Relaxed structures: Pb4S2SeTe

In Pb4S2SeTe, one Se atom in 4 was replaced by As or Br. All runs used one cell of 32 atoms, in which the atoms and the lattice relaxed.

As substituting for Se in Pb4S2SeTe (R3m), 1 in 4, relaxed in PBE:
{"group": "R3m", "cell": {"a": 8.72, "c": 43.022}, "sites": [["As", "3a", 0, 0, 0.5037], ["Pb", "3a", 0, 0, 0.1285], ["Pb", "3a", 0, 0, 0.3677], ["Pb", "3a", 0, 0, 0.6238], ["Pb", "3a", 0, 0, 0.8796], ["Pb", "9b", 0.0008, 0.5004, 0.3684], ["Pb", "9b", 0.0068, 0.5034, 0.1301], ["Pb", "9b", 0.1681, 0.3363, 0.9566], ["Pb", "9b", 0.1709, 0.3418, 0.2112], ["S", "3a", 0, 0, 0.2525], ["S", "3a", 0, 0, 0.9965], ["S", "9b", 0.0003, 0.5001, 0.996], ["S", "9b", 0.1668, 0.3336, 0.5848], ["Se", "9b", 0.1667, 0.3334, 0.8374], ["Te", "3a", 0, 0, 0.7484], ["Te", "9b", 0.1668, 0.3337, 0.0818]]}

Br substituting for Se in Pb4S2SeTe (R3m), 1 in 4, relaxed in PBE:
{"group": "R3m", "cell": {"a": 8.795, "c": 43.117}, "sites": [["Br", "3a", 0, 0, 0.5049], ["Pb", "3a", 0, 0, 0.1293], ["Pb", "3a", 0, 0, 0.3678], ["Pb", "3a", 0, 0, 0.6232], ["Pb", "3a", 0, 0, 0.8789], ["Pb", "9b", 0.0061, 0.503, 0.6239], ["Pb", "9b", 0.0152, 0.5076, 0.8808], ["Pb", "9b", 0.1673, 0.3346, 0.6999], ["Pb", "9b", 0.172, 0.344, 0.4598], ["S", "3a", 0, 0, 0.2516], ["S", "3a", 0, 0, 0.9962], ["S", "9b", 0.1671, 0.3343, 0.33], ["S", "9b", 0.1674, 0.3348, 0.5856], ["Se", "9b", 0.167, 0.334, 0.8379], ["Te", "3a", 0, 0, 0.7482], ["Te", "9b", 0.0011, 0.5006, 0.7488]]}
